Relaxed structures: Ta2NS

A uniaxial stress strained Ta2NS along [010]. Positive strain is tensile. Indices refer to the conventional cell of the ordered crystal (Amm2). The atoms and the rest of the lattice relaxed, so that the only stress is the imposed one.

Ta2NS (Amm2), -2.4% uniaxial strain along [010], relaxed in PBEsol (VASP):
{"group": "Amm2", "cell": {"a": 5.952, "b": 8.94, "c": 6.144}, "sites": [["N", "2a", 0, 0, 0.4393], ["N", "4e", 0.5, 0.199, 0.7776], ["S", "2b", 0.5, 0, 0.3152], ["S", "4d", 0, 0.1614, 0.8168], ["Ta", "2a", 0, 0, 0.1168], ["Ta", "2b", 0.5, 0, 0.9207], ["Ta", "8f", 0.2553, 0.1763, 0.5048]]}

Ta2NS (Amm2), -1.2% uniaxial strain along [010], relaxed in PBEsol (VASP):
{"group": "Amm2", "cell": {"a": 5.944, "b": 9.05, "c": 6.106}, "sites": [["N", "2a", 0, 0, 0.44], ["N", "4e", 0.5, 0.2002, 0.7797], ["S", "2b", 0.5, 0, 0.3116], ["S", "4d", 0, 0.1629, 0.8189], ["Ta", "2a", 0, 0, 0.1156], ["Ta", "2b", 0.5, 0, 0.916], ["Ta", "8f", 0.2572, 0.1745, 0.5049]]}

Ta2NS (Amm2), +1.2% uniaxial strain along [010], relaxed in PBEsol (VASP):
{"group": "Amm2", "cell": {"a": 5.931, "b": 9.269, "c": 6.041}, "sites": [["N", "2a", 0, 0, 0.4399], ["N", "4e", 0.5, 0.2005, 0.7822], ["S", "2b", 0.5, 0, 0.3083], ["S", "4d", 0, 0.1652, 0.8223], ["Ta", "2a", 0, 0, 0.1129], ["Ta", "2b", 0.5, 0, 0.911], ["Ta", "8f", 0.2589, 0.1722, 0.5047]]}

Ta2NS (Amm2), +2.4% uniaxial strain along [010], relaxed in PBEsol (VASP):
{"group": "Amm2", "cell": {"a": 5.926, "b": 9.379, "c": 6.01}, "sites": [["N", "2a", 0, 0, 0.4396], ["N", "4e", 0.5, 0.2002, 0.7833], ["S", "2b", 0.5, 0, 0.3077], ["S", "4d", 0, 0.1662, 0.8236], ["Ta", "2a", 0, 0, 0.1114], ["Ta", "2b", 0.5, 0, 0.9093], ["Ta", "8f", 0.2594, 0.1714, 0.5045]]}

Ta2NS (Amm2), +2.4% uniaxial strain along [010], other dimensions held, relaxed in PBEsol (VASP):
{"group": "Amm2", "cell": {"a": 5.936, "b": 9.379, "c": 6.074}, "sites": [["N", "2a", 0, 0, 0.4378], ["N", "4e", 0.5, 0.1996, 0.783], ["S", "2b", 0.5, 0, 0.3078], ["S", "4d", 0, 0.1658, 0.8235], ["Ta", "2a", 0, 0, 0.1116], ["Ta", "2b", 0.5, 0, 0.9102], ["Ta", "8f", 0.259, 0.1713, 0.5049]]}
